Relaxed structures: La2Pd6B

One point defect at a time was put into La2Pd6B: Pd-on-La antisite; B interstitial. The perfect cell has 27 atoms. Its lattice was held, and the atoms relaxed.

La2Pd6B (P-3m1), relaxed in PBEsol:
{"group": "P-3m1", "cell": {"a": 5.802, "c": 5.291}, "sites": [["B", "1a", 0, 0, 0], ["La", "2d", "1/3", "2/3", 0.2313], ["Pd", "6i", 0.163, 0.326, 0.7352]]}

A neutral Pd-on-La antisite in La2Pd6B (P-3m1), 27-atom cell, relaxed in r2SCAN:
{"group": "R3", "cell": {"a": 10.152, "c": 16.092}, "sites": [["B", "9b", 0.0229, 0.3515, 0.6688], ["La", "3a", 0, 0, 0.5812], ["La", "3a", 0, 0, 0.9259], ["La", "9b", 0.0004, 0.6683, 0.0766], ["Pd", "3a", 0, 0, 0.2534], ["Pd", "9b", 0.0001, 0.1662, 0.4054], ["Pd", "9b", 0.0013, 0.1685, 0.1015], ["Pd", "9b", 0.0062, 0.496, 0.9193], ["Pd", "9b", 0.1619, 0.3333, 0.5743], ["Pd", "9b", 0.1626, 0.4952, 0.4183], ["Pd", "9b", 0.1691, 0.3419, 0.9156]]}

A neutral Pd-on-La antisite in La2Pd6B (P-3m1), 27-atom cell, relaxed in PBEsol:
{"group": "R3", "cell": {"a": 10.049, "c": 15.874}, "sites": [["B", "9b", 0.0217, 0.35, 0.0018], ["La", "3a", 0, 0, 0.2597], ["La", "3a", 0, 0, 0.9154], ["La", "9b", 0.0005, 0.6683, 0.4092], ["Pd", "3a", 0, 0, 0.5884], ["Pd", "9b", 0.0002, 0.4962, 0.5733], ["Pd", "9b", 0.0012, 0.1673, 0.4346], ["Pd", "9b", 0.0062, 0.4959, 0.2517], ["Pd", "9b", 0.163, 0.4961, 0.7525], ["Pd", "9b", 0.1666, 0, 0.741], ["Pd", "9b", 0.1694, 0.3412, 0.248]]}

A neutral B interstitial in La2Pd6B (P-3m1), 27-atom cell, relaxed in r2SCAN:
{"group": "R3", "cell": {"a": 10.152, "c": 16.092}, "sites": [["B", "3a", 0, 0, 0.9058], ["B", "9b", 0.0039, 0.6627, 0.9973], ["La", "3a", 0, 0, 0.0731], ["La", "3a", 0, 0, 0.4063], ["La", "3a", 0, 0, 0.7349], ["La", "9b", 0.0014, 0.3249, 0.9167], ["Pd", "9b", 0.0026, 0.4994, 0.0803], ["Pd", "9b", 0.0134, 0.8437, 0.2419], ["Pd", "9b", 0.132, 0.6677, 0.5635], ["Pd", "9b", 0.162, 0.8264, 0.7478], ["Pd", "9b", 0.1629, 0.8288, 0.0847], ["Pd", "9b", 0.1704, 0.1573, 0.5749]]}

A neutral B interstitial in La2Pd6B (P-3m1), 27-atom cell, relaxed in PBEsol:
{"group": "R3", "cell": {"a": 10.049, "c": 15.874}, "sites": [["B", "3a", 0, 0, 0.5786], ["B", "9b", 0.0038, 0.6619, 0.67], ["La", "3a", 0, 0, 0.0786], ["La", "3a", 0, 0, 0.4082], ["La", "3a", 0, 0, 0.7449], ["La", "9b", 0.0015, 0.3252, 0.5898], ["Pd", "9b", 0.0029, 0.4989, 0.7539], ["Pd", "9b", 0.0128, 0.8439, 0.9139], ["Pd", "9b", 0.1319, 0.6677, 0.2358], ["Pd", "9b", 0.163, 0.827, 0.4207], ["Pd", "9b", 0.1632, 0.8292, 0.7578], ["Pd", "9b", 0.1696, 0.1571, 0.2475]]}
